Relaxed structures: V3Sn

Biaxial strain was applied to V3Sn in the (001) plane. Positive strain is tensile. The atoms and the rest of the lattice relaxed, so that the only stress is the imposed one.

V3Sn (Pm-3n), relaxed in MS1 (VASP):
{"group": "Pm-3n", "cell": {"a": 4.938}, "sites": [["Sn", "2a", 0, 0, 0], ["V", "6c", 0, 0.5, 0.25]]}

V3Sn (Pm-3n), relaxed in HSE12 (our DFT code):
{"group": "Pm-3n", "cell": {"a": 4.901}, "sites": [["Sn", "2a", 0, 0, 0], ["V", "6c", 0, 0.5, 0.25]]}

V3Sn (Pm-3n), -0.5% biaxial strain in the (001) plane, relaxed in r2SCAN (our DFT code):
{"group": "P4_2/mmc", "cell": {"a": 4.911, "c": 4.957}, "sites": [["Sn", "2c", 0, 0.5, 0], ["V", "2e", 0, 0, 0.25], ["V", "4k", 0.2479, 0.5, 0.5]]}

V3Sn (Pm-3n), -0.5% biaxial strain in the (001) plane, relaxed in PBEsol (our DFT code):
{"group": "P4_2/mmc", "cell": {"a": 4.876, "c": 4.935}, "sites": [["Sn", "2c", 0, 0.5, 0], ["V", "2e", 0, 0, 0.25], ["V", "4k", 0.2458, 0.5, 0.5]]}

V3Sn (Pm-3n), -0.5% biaxial strain in the (001) plane, relaxed in LDA (VASP):
{"group": "P4_2/mmc", "cell": {"a": 4.842, "c": 4.914}, "sites": [["Sn", "2c", 0, 0.5, 0], ["V", "2e", 0, 0, 0.25], ["V", "4k", 0.2436, 0.5, 0.5]]}

V3Sn (Pm-3n), -0.5% biaxial strain in the (001) plane, relaxed in r2SCAN+SOC (our DFT code):
{"group": "P4_2/mmc", "cell": {"a": 4.91, "c": 4.958}, "sites": [["Sn", "2c", 0, 0.5, 0], ["V", "2e", 0, 0, 0.25], ["V", "4k", 0.2477, 0.5, 0.5]]}

V3Sn (Pm-3n), -0.5% biaxial strain in the (001) plane, relaxed in MS1 (VASP):
{"group": "P4_2/mmc", "cell": {"a": 4.913, "c": 4.955}, "sites": [["Sn", "2c", 0, 0.5, 0], ["V", "2e", 0, 0, 0.25], ["V", "4k", 0.2486, 0.5, 0.5]]}

V3Sn (Pm-3n), -0.5% biaxial strain in the (001) plane, relaxed in HSE06 (our DFT code):
{"group": "P4_2/mmc", "cell": {"a": 4.886, "c": 4.924}, "sites": [["Sn", "2c", 0, 0.5, 0], ["V", "2e", 0, 0, 0.25], ["V", "4k", 0.249, 0.5, 0.5]]}

V3Sn (Pm-3n), +0.5% biaxial strain in the (001) plane, relaxed in r2SCAN (our DFT code):
{"group": "P4_2/mmc", "cell": {"a": 4.96, "c": 4.912}, "sites": [["Sn", "2c", 0, 0.5, 0], ["V", "2e", 0, 0, 0.25], ["V", "4k", 0.2523, 0.5, 0.5]]}

V3Sn (Pm-3n), +0.5% biaxial strain in the (001) plane, relaxed in PBEsol (our DFT code):
{"group": "P4_2/mmc", "cell": {"a": 4.925, "c": 4.862}, "sites": [["Sn", "2c", 0, 0.5, 0], ["V", "2e", 0, 0, 0.25], ["V", "4k", 0.2549, 0.5, 0.5]]}

V3Sn (Pm-3n), +0.5% biaxial strain in the (001) plane, relaxed in LDA (VASP):
{"group": "P4_2/mmc", "cell": {"a": 4.891, "c": 4.814}, "sites": [["Sn", "2c", 0, 0.5, 0], ["V", "2e", 0, 0, 0.25], ["V", "4k", 0.2574, 0.5, 0.5]]}

V3Sn (Pm-3n), +0.5% biaxial strain in the (001) plane, relaxed in r2SCAN+SOC (our DFT code):
{"group": "P4_2/mmc", "cell": {"a": 4.959, "c": 4.91}, "sites": [["Sn", "2c", 0, 0.5, 0], ["V", "2e", 0, 0, 0.25], ["V", "4k", 0.2526, 0.5, 0.5]]}

V3Sn (Pm-3n), +0.5% biaxial strain in the (001) plane, relaxed in MS1 (VASP):
{"group": "P4_2/mmc", "cell": {"a": 4.963, "c": 4.922}, "sites": [["Sn", "2c", 0, 0.5, 0], ["V", "2e", 0, 0, 0.25], ["V", "4k", 0.251, 0.5, 0.5]]}

V3Sn (Pm-3n), +0.5% biaxial strain in the (001) plane, relaxed in HSE06 (our DFT code):
{"group": "P4_2/mmc", "cell": {"a": 4.935, "c": 4.895}, "sites": [["Sn", "2c", 0, 0.5, 0], ["V", "2e", 0, 0, 0.25], ["V", "4k", 0.2511, 0.5, 0.5]]}

V3Sn (Pm-3n), +1% biaxial strain in the (001) plane, relaxed in r2SCAN (our DFT code):
{"group": "P4_2/mmc", "cell": {"a": 4.985, "c": 4.886}, "sites": [["Sn", "2c", 0, 0.5, 0], ["V", "2e", 0, 0, 0.25], ["V", "4k", 0.2552, 0.5, 0.5]]}

V3Sn (Pm-3n), +1% biaxial strain in the (001) plane, relaxed in PBEsol (our DFT code):
{"group": "P4_2/mmc", "cell": {"a": 4.949, "c": 4.833}, "sites": [["Sn", "2c", 0, 0.5, 0], ["V", "2e", 0, 0, 0.25], ["V", "4k", 0.2584, 0.5, 0.5]]}

V3Sn (Pm-3n), +1% biaxial strain in the (001) plane, relaxed in LDA (VASP):
{"group": "P4_2/mmc", "cell": {"a": 4.915, "c": 4.786}, "sites": [["Sn", "2c", 0, 0.5, 0], ["V", "2e", 0, 0, 0.25], ["V", "4k", 0.2605, 0.5, 0.5]]}

V3Sn (Pm-3n), +1% biaxial strain in the (001) plane, relaxed in r2SCAN+SOC (our DFT code):
{"group": "P4_2/mmc", "cell": {"a": 4.984, "c": 4.883}, "sites": [["Sn", "2c", 0, 0.5, 0], ["V", "2e", 0, 0, 0.25], ["V", "4k", 0.2556, 0.5, 0.5]]}

V3Sn (Pm-3n), +1% biaxial strain in the (001) plane, relaxed in MS1 (VASP):
{"group": "P4_2/mmc", "cell": {"a": 4.988, "c": 4.905}, "sites": [["Sn", "2c", 0, 0.5, 0], ["V", "2e", 0, 0, 0.25], ["V", "4k", 0.2519, 0.5, 0.5]]}

V3Sn (Pm-3n), +1% biaxial strain in the (001) plane, relaxed in HSE06 (our DFT code):
{"group": "P4_2/mmc", "cell": {"a": 4.959, "c": 4.864}, "sites": [["Sn", "2c", 0, 0.5, 0], ["V", "2e", 0, 0, 0.25], ["V", "4k", 0.2546, 0.5, 0.5]]}

V3Sn (Pm-3n), +1% biaxial strain in the (001) plane, relaxed in HSE12 (our DFT code):
{"group": "P4_2/mmc", "cell": {"a": 4.95, "c": 4.877}, "sites": [["Sn", "2c", 0, 0.5, 0], ["V", "2e", 0, 0, 0.25], ["V", "4k", 0.2517, 0.5, 0.5]]}

V3Sn (Pm-3n), +1% biaxial strain in the (001) plane, other dimensions held, relaxed in r2SCAN (our DFT code):
{"group": "P4_2/mmc", "cell": {"a": 4.985, "c": 4.935}, "sites": [["Sn", "2c", 0, 0.5, 0], ["V", "2e", 0, 0, 0.25], ["V", "4k", 0.2524, 0.5, 0.5]]}

V3Sn (Pm-3n), +1% biaxial strain in the (001) plane, other dimensions held, relaxed in PBEsol (our DFT code):
{"group": "P4_2/mmc", "cell": {"a": 4.949, "c": 4.9}, "sites": [["Sn", "2c", 0, 0.5, 0], ["V", "2e", 0, 0, 0.25], ["V", "4k", 0.2539, 0.5, 0.5]]}

V3Sn (Pm-3n), +1% biaxial strain in the (001) plane, other dimensions held, relaxed in LDA (VASP):
{"group": "P4_2/mmc", "cell": {"a": 4.915, "c": 4.867}, "sites": [["Sn", "2c", 0, 0.5, 0], ["V", "2e", 0, 0, 0.25], ["V", "4k", 0.2554, 0.5, 0.5]]}

V3Sn (Pm-3n), +1% biaxial strain in the (001) plane, other dimensions held, relaxed in r2SCAN+SOC (our DFT code):
{"group": "P4_2/mmc", "cell": {"a": 4.984, "c": 4.935}, "sites": [["Sn", "2c", 0, 0.5, 0], ["V", "2e", 0, 0, 0.25], ["V", "4k", 0.2526, 0.5, 0.5]]}

V3Sn (Pm-3n), +1% biaxial strain in the (001) plane, other dimensions held, relaxed in MS1 (VASP):
{"group": "P4_2/mmc", "cell": {"a": 4.988, "c": 4.938}, "sites": [["Sn", "2c", 0, 0.5, 0], ["V", "2e", 0, 0, 0.25], ["V", "4k", 0.251, 0.5, 0.5]]}

V3Sn (Pm-3n), +1% biaxial strain in the (001) plane, other dimensions held, relaxed in HSE06 (our DFT code):
{"group": "P4_2/mmc", "cell": {"a": 4.959, "c": 4.91}, "sites": [["Sn", "2c", 0, 0.5, 0], ["V", "2e", 0, 0, 0.25], ["V", "4k", 0.2514, 0.5, 0.5]]}
